Relaxed structures: GeSi2O6

In GeSi2O6, every Ge atom was replaced by Zr or Sn. Each began in the structure of GeSi2O6, and the atoms and the lattice relaxed within its symmetry.

ZrSi2O6 (C222), held on the lattice of GeSi2O6, relaxed in PBEsol (VASP):
{"group": "C222", "cell": {"a": 5.143, "b": 9.049, "c": 5.669}, "sites": [["O", "4g", 0, 0.2639, 0], ["O", "8l", 0.2379, 0.1048, 0.6773], ["Si", "4k", 0.25, 0.25, 0.8375], ["Zr", "2c", 0, 0.5, 0.5]]}
